Relaxed structures: PdCoO2

The amount of Fe in PdCoO2 was varied, by putting it in place of one Co atom in cells of 28 and 16 atoms. In each cell the atoms and the lattice relaxed.

Fe substituting for Co in PdCoO2 (R-3m), 14.3% Fe, spin-polarized, relaxed in LDA (VASP):
{"group": "R-3", "cell": {"a": 7.376, "c": 17.515}, "sites": [["Co", "18f", 0.0475, 0.2378, 0.6666], ["Fe", "3a", 0, 0, 0], ["O", "6c", 0, 0, 0.3876], ["O", "18f", 0.0476, 0.2389, 0.0545], ["O", "18f", 0.0477, 0.238, 0.2791], ["Pd", "3b", 0, 0, 0.5], ["Pd", "18f", 0.0476, 0.239, 0.1668]]}

Fe substituting for Co in PdCoO2 (R-3m), 25% Fe, spin-polarized, relaxed in LDA (VASP):
{"group": "R-3m", "cell": {"a": 5.58, "c": 17.528}, "sites": [["Co", "9e", 0, 0.5, 0], ["Fe", "3a", 0, 0, 0], ["O", "6c", 0, 0, 0.3877], ["O", "18h", 0.0009, 0.5005, 0.3877], ["Pd", "3b", 0, 0, 0.5], ["Pd", "9d", 0, 0.5, 0.5]]}
